Computed properties of Mn4RhAu3Sb4 (P-43m)

Mn4RhAu3Sb4 was modelled from MnRhSb (F-43m) by replacing 75% of the Rh by Au in an ordered pattern.

PBEsol: plane-wave DFT (VASP), gave the structure
SevenNet-l3i5: machine-learned potential, relaxed for itself
LAK: meta-GGA DFT (VASP), relaxed for itself

Computing times, on virtual CPUs of a shared Intel Xeon server
Method | k-points | One run
PBEsol (VASP) | 5×5×5 | not given
LAK (VASP) | 5×5×5 | not given
SevenNet-l3i5 | n/a | under 1 s on 1 CPU
PBEsol+DMFT (w2dynamics) | 6×6×6 | 13 min on 8 CPUs
One run is the wall time to compute the 12-atom cell from scratch, at fixed geometry with those k-points, plus any analysis of its bands, orbitals and charges, which differs between methods. DMFT's k-points and times are for primitive cells, which can have fewer atoms, and one run covers its bands and all the iterations of its loop.

The formation energy's elemental references include antiferromagnetic fcc Mn. The orbital moments come from the runs for the magnetic anisotropy, which add spin-orbit coupling to each method's collinear density on a finer k-mesh than the one listed (in the first method, 7×7×7), with the spins along a cube axis. The element is Mn. Such a moment is a mean over its atoms, is positive along an atom's spin, and counts only what lies near the atom, in a way that differs between programs. In tests, PBEsol's were about right for Ni, but 25 to 40% below the measured ones for Fe and Co. The density of states is a broadened average over interpolated bands, and can be 20% or more from the value at the Fermi level itself. The spins were started parallel, and another order may lie lower.

Formation energy (eV/atom): PBEsol gives −0.013, SevenNet-l3i5 gives −0.088, LAK gives −0.300
Spin moment per atom (μB): PBEsol gives 1.50, LAK gives 1.52
Volume per atom (Å³): PBEsol gives 20.47, SevenNet-l3i5 gives 21.45, LAK gives 22.31
Orbital moment of the most magnetic element (μB): PBEsol gives 0.028
Density of states within 0.4 eV of E_F (states/eV per atom): PBEsol gives 0.28, LAK gives 0.20

It has no band gap in PBEsol. Dynamical mean-field theory (PBEsol+DMFT in w2dynamics; U = 6 eV and J = 0.76 eV on Mn d; U = 4.5 eV and J = 0.67 eV on Rh d; a static U of 2 eV on Sb p) describes the paramagnet at 600 K. Such results depend on U and J, and some true Mott insulators stay metals. The paramagnet is a bad metal, in which d electrons of Mn scatter too strongly to form quasiparticles, so it has no mass enhancement. It has unscreened d moments of up to 4.0 μB.

At 0 K, SevenNet-l3i5 finds almost no stiffness against one strain. Its PBEsol energy of mixing from MnRhSb and MnAuSb in the F-43m structure is −44 meV/atom.

The crystal is cubic, P-43m (No. 215), with a = 6.263 Å. Its sites are Mn 4e (0.255, 0.255, 0.255); Au 3d (0, 0, 1/2); Rh 1b (1/2, 1/2, 1/2); Sb 4e (0.259, 0.259, 0.741).